Relaxed structures: GeCrTe3

One point defect at a time was put into GeCrTe3: Cr vacancy; Cr interstitial. The perfect cell has 30 atoms. Its lattice was held, and the atoms relaxed.

GeCrTe3 (R-3), spin-polarized, relaxed in rev-vdW-DF2 (VASP):
{"group": "R-3", "cell": {"a": 6.889, "c": 20.321}, "sites": [["Cr", "6c", 0, 0, 0.3347], ["Ge", "6c", 0, 0, 0.0593], ["Te", "18f", 0.0037, 0.6281, 0.9158]]}

A neutral Cr vacancy in GeCrTe3 (R-3), 30-atom cell, spin-polarized, relaxed in rev-vdW-DF2 (VASP):
29
Lattice="-6.889 0 0 3.4445 -5.9661 0 0 0 20.3211" pbc="T T T"
Cr -3.445 -1.989 0.056
Ge 0 0 1.216
Te 0.871 -5.947 1.735
Te -2.141 -3.747 1.735
Te 1.27 -2.238 1.735
Te -4.297 -3.92 5.019
Te -1.345 -1.762 5.019
Te -4.691 -0.284 5.019
Ge 0 -3.977 5.549
Cr -3.445 -1.989 6.712
Ge 0 -3.977 8.025
Te -2.595 -3.851 8.51
Te -5.482 -1.793 8.51
Te -2.257 -0.322 8.51
Te -1.269 -5.715 11.818
Te 2.14 -4.208 11.818
Te -0.87 -2.009 11.818
Ge -3.445 -1.989 12.332
Cr 0 0 13.505
Cr 0 -3.977 13.554
Ge -3.445 -1.989 14.743
Te 1.305 -5.731 15.243
Te -2.172 -4.231 15.243
Te 0.866 -1.97 15.243
Te -4.717 -3.718 18.633
Te -1.311 -2.226 18.633
Te -4.306 -0.022 18.633
Ge 0 0 19.125
Cr 0 -3.977 20.319

A neutral Cr interstitial in GeCrTe3 (R-3), 30-atom cell, spin-polarized, relaxed in rev-vdW-DF2 (VASP) (doubtful: a reported test of magnetic order or of stability may not show what is said of it):
{"group": "P-3", "cell": {"a": 6.889, "c": 20.321}, "sites": [["Cr", "1a", 0, 0, 0], ["Cr", "2c", 0, 0, 0.1727], ["Cr", "2d", "1/3", "2/3", 0.1702], ["Cr", "2d", "1/3", "2/3", 0.4995], ["Ge", "2c", 0, 0, 0.4407], ["Ge", "2d", "1/3", "2/3", 0.8084], ["Ge", "2d", "1/3", "2/3", 0.94], ["Te", "6g", 0.0013, 0.3741, 0.5846], ["Te", "6g", 0.0197, 0.3361, 0.2476], ["Te", "6g", 0.057, 0.7276, 0.0865]]}
